Relaxed structures: InGa3P2As2

Superlattices of InGa3P2As2 and InGa3N2As2 were built with (100) interfaces. Each has n planes of P and then n of N, and n was varied. Indices refer to the conventional cell of the ordered crystal (P-4m2). Each stands free: its atoms and lattice relaxed, so the two kinds of layer share one in-plane lattice. The two pure crystals are given unstrained, in the same structure.

InGa3P2As2 (P-4m2), relaxed in r2SCAN (VASP):
{"group": "P-4m2", "cell": {"a": 3.996, "c": 11.405}, "sites": [["As", "2g", 0, 0.5, 0.645], ["Ga", "1b", 0.5, 0.5, 0], ["Ga", "2e", 0, 0, 0.2317], ["In", "1c", 0.5, 0.5, 0.5], ["P", "2g", 0, 0.5, 0.1158]]}

InGa3P2As2 (P-4m2), relaxed in PBEsol (VASP):
{"group": "P-4m2", "cell": {"a": 3.988, "c": 11.37}, "sites": [["As", "2g", 0, 0.5, 0.645], ["Ga", "1b", 0.5, 0.5, 0], ["Ga", "2e", 0, 0, 0.2314], ["In", "1c", 0.5, 0.5, 0.5], ["P", "2g", 0, 0.5, 0.1156]]}

InGa3PNAs2 (Pmm2), 1 + 1 superlattice, relaxed in PBEsol (VASP):
{"group": "Pmm2", "cell": {"a": 3.834, "b": 3.836, "c": 10.82}, "sites": [["As", "1b", 0, 0.5, 0.353], ["As", "1c", 0.5, 0, 0.6674], ["Ga", "1a", 0, 0, 0.2184], ["Ga", "1a", 0, 0, 0.8014], ["Ga", "1d", 0.5, 0.5, 0.9688], ["In", "1d", 0.5, 0.5, 0.5111], ["N", "1b", 0, 0.5, 0.8862], ["P", "1c", 0.5, 0, 0.0937]]}

InGa3PNAs2 (Pm), 2 + 2 superlattice, relaxed in PBEsol (VASP):
{"group": "Pm", "cell": {"a": 7.716, "b": 3.846, "c": 10.757, "beta": 90.22}, "sites": [["As", "1a", 0.2388, 0, 0.6568], ["As", "1a", 0.7584, 0, 0.6583], ["As", "1b", 0.5099, 0.5, 0.3384], ["As", "1b", 0.9907, 0.5, 0.3448], ["Ga", "1a", 0.5017, 0, 0.7769], ["Ga", "1a", 0.542, 0, 0.2003], ["Ga", "1a", 0.9711, 0, 0.2127], ["Ga", "1a", 0.9937, 0, 0.8069], ["Ga", "1b", 0.2167, 0.5, 0.9899], ["Ga", "1b", 0.776, 0.5, 0.0076], ["In", "1b", 0.2497, 0.5, 0.4943], ["In", "1b", 0.7512, 0.5, 0.5042], ["N", "1a", 0.7648, 0, 0.1009], ["N", "1b", 0.9893, 0.5, 0.9003], ["P", "1a", 0.2439, 0, 0.1086], ["P", "1b", 0.5021, 0.5, 0.899]]}

InGa3N2As2 (P-4m2), relaxed in PBEsol (VASP):
{"group": "P-4m2", "cell": {"a": 3.687, "c": 10.191}, "sites": [["As", "2g", 0, 0.5, 0.6717], ["Ga", "1b", 0.5, 0.5, 0], ["Ga", "2e", 0, 0, 0.1807], ["In", "1c", 0.5, 0.5, 0.5], ["N", "2g", 0, 0.5, 0.085]]}
